Relaxed structures: BaCo2F6

A uniaxial stress strained BaCo2F6 along [11-20]. Positive strain is tensile. Indices refer to the conventional cell of the ordered crystal (P-31m). The atoms and the rest of the lattice relaxed, so that the only stress is the imposed one.

BaCo2F6 (P-31m), +0.8% uniaxial strain along [11-20], spin-polarized, relaxed in HSE06:
{"group": "C2/m", "cell": {"a": 5.492, "b": 9.405, "c": 5.528, "beta": 90.21}, "sites": [["Ba", "2a", 0, 0, 0], ["Co", "4h", 0, 0.3329, 0.5], ["F", "4i", 0.1335, 0.5, 0.699], ["F", "8j", 0.1857, 0.184, 0.6998]]}

BaCo2F6 (P-31m), +0.8% uniaxial strain along [11-20], spin-polarized, relaxed in PBEsol:
{"group": "C2/m", "cell": {"a": 5.359, "b": 9.175, "c": 5.596, "beta": 90.17}, "sites": [["Ba", "2a", 0, 0, 0], ["Co", "4h", 0, 0.3331, 0.5], ["F", "4i", 0.1351, 0.5, 0.7008], ["F", "8j", 0.1851, 0.1834, 0.7014]]}

BaCo2F6 (P-31m), +0.8% uniaxial strain along [11-20], spin-polarized, relaxed in r2SCAN:
{"group": "C2/m", "cell": {"a": 5.443, "b": 9.315, "c": 5.556, "beta": 90.24}, "sites": [["Ba", "2a", 0, 0, 0], ["Co", "4h", 0, 0.3328, 0.5], ["F", "4i", 0.1344, 0.5, 0.698], ["F", "8j", 0.1862, 0.184, 0.6997]]}

BaCo2F6 (P-31m), +1.6% uniaxial strain along [11-20], spin-polarized, relaxed in HSE06:
{"group": "C2/m", "cell": {"a": 5.536, "b": 9.374, "c": 5.511, "beta": 90.42}, "sites": [["Ba", "2a", 0, 0, 0], ["Co", "4h", 0, 0.3325, 0.5], ["F", "4i", 0.1347, 0.5, 0.6985], ["F", "8j", 0.1873, 0.184, 0.7001]]}

BaCo2F6 (P-31m), +1.6% uniaxial strain along [11-20], spin-polarized, relaxed in PBEsol:
{"group": "C2/m", "cell": {"a": 5.401, "b": 9.143, "c": 5.579, "beta": 90.34}, "sites": [["Ba", "2a", 0, 0, 0], ["Co", "4h", 0, 0.3328, 0.5], ["F", "4i", 0.1366, 0.5, 0.7004], ["F", "8j", 0.1868, 0.1835, 0.7016]]}

BaCo2F6 (P-31m), +1.6% uniaxial strain along [11-20], spin-polarized, relaxed in r2SCAN:
{"group": "C2/m", "cell": {"a": 5.486, "b": 9.277, "c": 5.54, "beta": 90.47}, "sites": [["Ba", "2a", 0, 0, 0], ["Co", "4h", 0, 0.3323, 0.5], ["F", "4i", 0.1362, 0.5, 0.6972], ["F", "8j", 0.1883, 0.1841, 0.7002]]}

BaCo2F6 (P-31m), +2.4% uniaxial strain along [11-20], spin-polarized, relaxed in HSE06:
{"group": "C2/m", "cell": {"a": 5.579, "b": 9.345, "c": 5.494, "beta": 90.62}, "sites": [["Ba", "2a", 0, 0, 0], ["Co", "4h", 0, 0.3321, 0.5], ["F", "4i", 0.1358, 0.5, 0.6981], ["F", "8j", 0.1888, 0.184, 0.7003]]}

BaCo2F6 (P-31m), +2.4% uniaxial strain along [11-20], spin-polarized, relaxed in PBEsol:
{"group": "C2/m", "cell": {"a": 5.444, "b": 9.109, "c": 5.563, "beta": 90.53}, "sites": [["Ba", "2a", 0, 0, 0], ["Co", "4h", 0, 0.3325, 0.5], ["F", "4i", 0.1383, 0.5, 0.6998], ["F", "8j", 0.1885, 0.1837, 0.7018]]}

BaCo2F6 (P-31m), +2.4% uniaxial strain along [11-20], spin-polarized, relaxed in r2SCAN:
{"group": "C2/m", "cell": {"a": 5.53, "b": 9.24, "c": 5.525, "beta": 90.71}, "sites": [["Ba", "2a", 0, 0, 0], ["Co", "4h", 0, 0.3317, 0.5], ["F", "4i", 0.1381, 0.5, 0.6961], ["F", "8j", 0.1903, 0.1843, 0.7008]]}

BaCo2F6 (P-31m), +2.4% uniaxial strain along [11-20], other dimensions held, spin-polarized, relaxed in HSE06:
{"group": "C2/m", "cell": {"a": 5.579, "b": 9.437, "c": 5.543, "beta": 90.0}, "sites": [["Ba", "2a", 0, 0, 0], ["Co", "4h", 0, 0.3327, 0.5], ["F", "4i", 0.1342, 0.5, 0.303], ["F", "8j", 0.1859, 0.184, 0.3017]]}

BaCo2F6 (P-31m), +2.4% uniaxial strain along [11-20], other dimensions held, spin-polarized, relaxed in PBEsol:
{"group": "C2/m", "cell": {"a": 5.444, "b": 9.208, "c": 5.612, "beta": 90.0}, "sites": [["Ba", "2a", 0, 0, 0], ["Co", "4h", 0, 0.3331, 0.5], ["F", "4i", 0.1366, 0.5, 0.3013], ["F", "8j", 0.1852, 0.1835, 0.3006]]}

BaCo2F6 (P-31m), +2.4% uniaxial strain along [11-20], other dimensions held, spin-polarized, relaxed in r2SCAN:
{"group": "C2/m", "cell": {"a": 5.53, "b": 9.353, "c": 5.57, "beta": 90.0}, "sites": [["Ba", "2a", 0, 0, 0], ["Co", "4h", 0, 0.3326, 0.5], ["F", "4i", 0.1356, 0.5, 0.3042], ["F", "8j", 0.1863, 0.1841, 0.302]]}
